Relaxed structures: HfZrCu

Films of HfZrCu with (100) faces were cut to different thicknesses. Each has the bulk's composition, and bare surfaces. The in-plane lattice was held at the bulk's, and all atoms relaxed.

The (100) surface of HfZrCu (I4mm), 4.7 Å film, relaxed in PBEsol:
9
Lattice="11.0562 0 0 0 3.1594 0 0 0 16.1594" pbc="T T F"
Zr 1.706 1.58 6.633
Hf 9.34 1.58 6.584
Cu 5.541 1.58 6.681
Hf 3.843 0 8.08
Zr 7.313 0 8.08
Cu 10.95 0 8.08
Zr 1.706 1.58 9.527
Cu 5.541 1.58 9.478
Hf 9.34 1.58 9.575

The (100) surface of HfZrCu (I4mm), 6.3 Å film, relaxed in PBEsol:
12
Lattice="11.0562 0 0 0 3.1594 0 0 0 17.7391" pbc="T T F"
Hf 9.717 1.58 6.578
Zr 1.787 1.58 6.708
Cu 4.986 1.58 6.681
Zr 7.237 0 7.592
Cu 0.267 0 8.312
Hf 3.647 0 8.34
Cu 5.795 1.58 9.427
Hf 9.175 1.58 9.399
Zr 1.709 1.58 10.147
Zr 7.315 0 11.031
Cu 10.514 0 11.058
Hf 4.189 0 11.161

The (100) surface of HfZrCu (I4mm), 7.9 Å film, relaxed in PBEsol:
15
Lattice="11.0562 0 0 0 3.1594 0 0 0 19.3187" pbc="T T F"
Cu 5.308 1.58 6.52
Hf 9.493 1.58 6.574
Zr 1.768 1.58 6.752
Zr 7.264 0 7.797
Hf 3.934 0 8.168
Cu 10.875 0 8.205
Zr 1.681 1.58 9.659
Cu 5.891 1.58 9.659
Hf 9.12 1.58 9.659
Cu 10.875 0 11.113
Hf 3.934 0 11.15
Zr 7.264 0 11.522
Zr 1.768 1.58 12.566
Hf 9.493 1.58 12.745
Cu 5.308 1.58 12.799

The (100) surface of HfZrCu (I4mm), 9.5 Å film, relaxed in PBEsol:
18
Lattice="11.0562 0 0 0 3.1594 0 0 0 20.8984" pbc="T T F"
Zr 1.652 1.58 6.604
Hf 9.468 1.58 6.602
Cu 5.485 1.58 6.659
Hf 3.778 0 8.049
Zr 7.341 0 8.023
Cu 10.995 0 8.186
Cu 5.484 1.58 9.637
Zr 1.704 1.58 9.706
Hf 9.373 1.58 9.712
Hf 3.845 0 11.186
Zr 7.232 0 11.193
Cu 11.012 0 11.262
Cu 5.467 1.58 12.713
Hf 9.306 1.58 12.849
Zr 1.813 1.58 12.875
Cu 11.013 0 14.24
Hf 3.94 0 14.296
Zr 7.18 0 14.294
